Relaxed structures: Cu2In

In Cu2In, one In atom in 8 was replaced by Mg, Ga or Cd. All runs used one cell of 24 atoms, in which the atoms and the lattice relaxed.

Cu2In (Fd-3m), relaxed in r2SCAN+SOC:
{"group": "Fd-3m", "origin": 2, "cell": {"a": 7.055}, "sites": [["Cu", "16c", 0, 0, 0], ["In", "8b", 0.125, 0.125, 0.625]]}

Cu2In (Fd-3m), relaxed in HSE06:
{"group": "Fd-3m", "origin": 2, "cell": {"a": 7.133}, "sites": [["Cu", "16c", 0, 0, 0], ["In", "8b", 0.125, 0.125, 0.625]]}

Mg substituting for In in Cu2In (Fd-3m), 1 in 8, relaxed in r2SCAN:
{"group": "P-43m", "cell": {"a": 7.04}, "sites": [["Cu", "4e", 0.3749, 0.3749, 0.3749], ["Cu", "12i", 0.1244, 0.1244, 0.3734], ["In", "3c", 0, 0.5, 0.5], ["In", "4e", 0.2457, 0.2457, 0.7543], ["Mg", "1a", 0, 0, 0]]}

Mg substituting for In in Cu2In (Fd-3m), 1 in 8, relaxed in PBEsol:
{"group": "P-43m", "cell": {"a": 7.01}, "sites": [["Cu", "4e", 0.3749, 0.3749, 0.3749], ["Cu", "12i", 0.1244, 0.1244, 0.3735], ["In", "3c", 0, 0.5, 0.5], ["In", "4e", 0.2457, 0.2457, 0.7543], ["Mg", "1a", 0, 0, 0]]}

Mg substituting for In in Cu2In (Fd-3m), 1 in 8, relaxed in r2SCAN+SOC:
{"group": "P-43m", "cell": {"a": 7.038}, "sites": [["Cu", "4e", 0.3749, 0.3749, 0.3749], ["Cu", "12i", 0.1244, 0.1244, 0.3734], ["In", "3c", 0, 0.5, 0.5], ["In", "4e", 0.2457, 0.2457, 0.7543], ["Mg", "1a", 0, 0, 0]]}

Mg substituting for In in Cu2In (Fd-3m), 1 in 8, relaxed in HSE06:
{"group": "P-43m", "cell": {"a": 7.119}, "sites": [["Cu", "4e", 0.3749, 0.3749, 0.3749], ["Cu", "12i", 0.1244, 0.1244, 0.3736], ["In", "3c", 0, 0.5, 0.5], ["In", "4e", 0.2463, 0.2463, 0.7537], ["Mg", "1a", 0, 0, 0]]}

Ga substituting for In in Cu2In (Fd-3m), 1 in 8, relaxed in r2SCAN:
{"group": "P-43m", "cell": {"a": 7.026}, "sites": [["Cu", "4e", 0.3749, 0.3749, 0.3749], ["Cu", "12i", 0.1243, 0.1243, 0.3734], ["Ga", "1a", 0, 0, 0], ["In", "3c", 0, 0.5, 0.5], ["In", "4e", 0.245, 0.245, 0.755]]}

Ga substituting for In in Cu2In (Fd-3m), 1 in 8, relaxed in PBEsol:
{"group": "P-43m", "cell": {"a": 6.997}, "sites": [["Cu", "4e", 0.3749, 0.3749, 0.3749], ["Cu", "12i", 0.1243, 0.1243, 0.3735], ["Ga", "1a", 0, 0, 0], ["In", "3c", 0, 0.5, 0.5], ["In", "4e", 0.2451, 0.2451, 0.7549]]}

Ga substituting for In in Cu2In (Fd-3m), 1 in 8, relaxed in r2SCAN+SOC:
{"group": "P-43m", "cell": {"a": 7.025}, "sites": [["Cu", "4e", 0.3749, 0.3749, 0.3749], ["Cu", "12i", 0.1243, 0.1243, 0.3735], ["Ga", "1a", 0, 0, 0], ["In", "3c", 0, 0.5, 0.5], ["In", "4e", 0.2449, 0.2449, 0.7551]]}

Ga substituting for In in Cu2In (Fd-3m), 1 in 8, relaxed in HSE06:
{"group": "P-43m", "cell": {"a": 7.104}, "sites": [["Cu", "4e", 0.3749, 0.3749, 0.3749], ["Cu", "12i", 0.1244, 0.1244, 0.3736], ["Ga", "1a", 0, 0, 0], ["In", "3c", 0, 0.5, 0.5], ["In", "4e", 0.245, 0.245, 0.755]]}

Cd substituting for In in Cu2In (Fd-3m), 1 in 8, relaxed in r2SCAN:
{"group": "P-43m", "cell": {"a": 7.05}, "sites": [["Cd", "1a", 0, 0, 0], ["Cu", "4e", 0.3751, 0.3751, 0.3751], ["Cu", "12i", 0.1252, 0.1252, 0.3751], ["In", "3c", 0, 0.5, 0.5], ["In", "4e", 0.2468, 0.2468, 0.7532]]}

Cd substituting for In in Cu2In (Fd-3m), 1 in 8, relaxed in PBEsol:
{"group": "P-43m", "cell": {"a": 7.017}, "sites": [["Cd", "1a", 0, 0, 0], ["Cu", "4e", 0.3751, 0.3751, 0.3751], ["Cu", "12i", 0.1251, 0.1251, 0.375], ["In", "3c", 0, 0.5, 0.5], ["In", "4e", 0.2465, 0.2465, 0.7535]]}

Cd substituting for In in Cu2In (Fd-3m), 1 in 8, relaxed in r2SCAN+SOC:
{"group": "P-43m", "cell": {"a": 7.048}, "sites": [["Cd", "1a", 0, 0, 0], ["Cu", "4e", 0.3751, 0.3751, 0.3751], ["Cu", "12i", 0.1252, 0.1252, 0.3751], ["In", "3c", 0, 0.5, 0.5], ["In", "4e", 0.2468, 0.2468, 0.7532]]}

Cd substituting for In in Cu2In (Fd-3m), 1 in 8, relaxed in HSE06:
{"group": "P-43m", "cell": {"a": 7.129}, "sites": [["Cd", "1a", 0, 0, 0], ["Cu", "4e", 0.3752, 0.3752, 0.3752], ["Cu", "12i", 0.1252, 0.1252, 0.3752], ["In", "3c", 0, 0.5, 0.5], ["In", "4e", 0.2473, 0.2473, 0.7527]]}
